Relaxed structures: Cu2HgSiTe4

One point defect at a time was put into Cu2HgSiTe4: Si-on-Cu antisite; Hg vacancy; Cu-on-Hg antisite. The perfect cell has 32 atoms. Its lattice was held, and the atoms relaxed.

Cu2HgSiTe4 (I-42m), relaxed in PBE (VASP):
{"group": "I-42m", "cell": {"a": 6.223, "c": 11.94}, "sites": [["Cu", "4d", 0, 0.5, 0.25], ["Hg", "2a", 0, 0, 0], ["Si", "2b", 0, 0, 0.5], ["Te", "8i", 0.2287, 0.2287, 0.3644]]}

A neutral Si-on-Cu antisite in Cu2HgSiTe4 (I-42m), 32-atom cell, relaxed in PBE (VASP):
32
Lattice="6.2231 -6.2231 0 -6.2231 -6.2231 0 -6.2231 0 -11.9399" pbc="T T T"
Hg -6.232 -6.197 -11.935
Te -1.846 -5.01 -10.687
Te -4.564 -7.978 -10.313
Te -7.891 -4.51 -10.301
Te -4.437 -1.768 -10.286
Si -6.528 -9.512 -9.064
Cu -9.318 -6.206 -8.983
Cu -6.198 -3.106 -8.952
Cu -3.193 -6.28 -8.851
Te -4.759 -11.022 -7.573
Te -1.4 -7.648 -7.613
Te -7.592 -7.426 -7.464
Te -4.776 -4.734 -7.548
Si -0.015 -6.231 -5.974
Hg -3.048 -3.044 -5.991
Hg -3.091 -9.201 -5.888
Si -6.214 -6.029 -5.832
Te 1.458 -7.603 -4.367
Te -1.439 -4.814 -4.383
Te -4.851 -7.59 -4.302
Te -1.437 -10.887 -4.228
Cu -3.105 -6.217 -2.985
Cu 3.1 -6.167 -2.973
Cu -0.038 -3.126 -3.033
Cu 0.036 -9.225 -2.94
Te -4.504 -4.488 -1.656
Te 1.631 -4.514 -1.65
Te -1.729 -1.711 -1.691
Te -1.696 -7.881 -1.588
Hg -5.948 -6.483 -0.232
Si 3.127 -3.181 -0.046
Si -3.074 -3.131 -0.009

A neutral Hg vacancy in Cu2HgSiTe4 (I-42m), 32-atom cell, relaxed in PBE (VASP):
{"group": "I-4m2", "cell": {"a": 8.801, "c": 23.88}, "sites": [["Cu", "16j", 0.2411, 0.2489, 0.8784], ["Hg", "2b", 0, 0, 0.5], ["Hg", "2c", 0, 0.5, 0.25], ["Hg", "2d", 0, 0.5, 0.75], ["Si", "4e", 0, 0, 0.2521], ["Si", "4f", 0, 0.5, 0.5031], ["Te", "8i", 0, 0.2273, 0.1823], ["Te", "8i", 0, 0.2327, 0.6795], ["Te", "8i", 0, 0.2539, 0.9406], ["Te", "8i", 0, 0.2733, 0.4326]]}

A neutral Cu-on-Hg antisite in Cu2HgSiTe4 (I-42m), 32-atom cell, relaxed in PBE (VASP):
{"group": "I-4m2", "cell": {"a": 8.801, "c": 23.88}, "sites": [["Cu", "2a", 0, 0, 0], ["Cu", "16j", 0.2439, 0.2487, 0.8771], ["Hg", "2b", 0, 0, 0.5], ["Hg", "2c", 0, 0.5, 0.25], ["Hg", "2d", 0, 0.5, 0.75], ["Si", "4e", 0, 0, 0.2517], ["Si", "4f", 0, 0.5, 0.501], ["Te", "8i", 0, 0.2276, 0.1825], ["Te", "8i", 0, 0.2315, 0.6804], ["Te", "8i", 0, 0.2537, 0.9384], ["Te", "8i", 0, 0.2722, 0.432]]}
